Computed properties of CsPdBr3 (C2/m)

The starting structure is a calculated one from the Alexandria database (agm003048757).

Method
Our DFT code relaxed the cell in r2SCAN, with our DFT code's soft PAW datasets, plane waves to 500 eV, Gaussian smearing of 0.02 eV. That geometry also served for the hybrid HSE06 (our DFT code). A copy was also relaxed with PBEsol (our DFT code) and the machine-learned potential PET-OMat-S.

Computing times, on virtual CPUs of a shared AMD EPYC server
Method | k-points | One run
r2SCAN (our DFT code) | 4×4×3 | 67 s on 1 CPU
PBEsol (our DFT code) | 4×4×3 | 33 s on 1 CPU
r2SCAN+D3(BJ)-ATM (our DFT code) | 4×4×3 | 46 s on 1 CPU
MVS (VASP) | 4×4×3 | not given
M06-SX (VASP) | 2×2×2 | not given
HSE06 (our DFT code) | 2×2×2 | 52 s on 1 CPU
PET-OMat-S | n/a | under 1 s on 1 CPU
PBEsol+DMFT (w2dynamics) | 6×6×4 | not given
One run is the wall time to compute the 10-atom cell from scratch, at fixed geometry with those k-points, plus any analysis of its bands, orbitals and charges, which differs between methods. DMFT's k-points and times are for primitive cells, which can have fewer atoms, and one run covers its bands and all the iterations of its loop.

The formation energy's elemental references include the Br2 molecule.

Structure
data_CsPdBr3
_symmetry_space_group_name_H-M 'C2/m'
_symmetry_Int_Tables_number 12
_cell_length_a 7.491
_cell_length_b 10.865
_cell_length_c 9.261
_cell_angle_alpha 90
_cell_angle_beta 95.31
_cell_angle_gamma 90
loop_
_atom_site_label
_atom_site_fract_x
_atom_site_fract_y
_atom_site_fract_z
Br1 0 0.3447 0
Br2 0.2652 0.3416 0.333
Pd1 0.6396 0 0.1693
Cs1 0.2003 0 0.3072

Properties
Property | Method and value
Band gap (eV) | r2SCAN gives 1.48, HSE06 gives 2.59, PBEsol gives 1.25
Formation energy (eV/atom) | r2SCAN gives −1.196, PBEsol gives −1.059, PET-OMat-S gives −1.086
Volume per atom (Å³) | r2SCAN gives 37.53, PBEsol gives 35.81, PET-OMat-S gives 40.65
Mean static permittivity | r2SCAN gives 6.0
Bulk modulus (GPa) | PBEsol gives 9, PET-OMat-S gives 6
Harmonic-mean hole mass (m_e) | r2SCAN gives 2.17, PBEsol gives 1.98
Long-wavelength refractive index | r2SCAN gives 1.88

In r2SCAN the gap is nearly direct; the valence edge is mainly Br p and Pd d; the conduction edge is mainly Br p and Pd d. Dynamical mean-field theory (PBEsol+DMFT in w2dynamics; U = 5.2 eV and J = 0.7 eV on Pd d; a static U of 3 eV on Br p) describes the paramagnet at 600 K. Such results depend on U and J, and a gap is typically 0.6 eV off. The paramagnet is an insulator, whose states are 41% Pd d just below the gap and 38% just above. It has a gap of about 1.5 eV and no large unscreened d moment.

Stability
At 0 K, r2SCAN finds no imaginary vibration at the zone centre, though PBEsol finds a vibration that is very soft or unstable.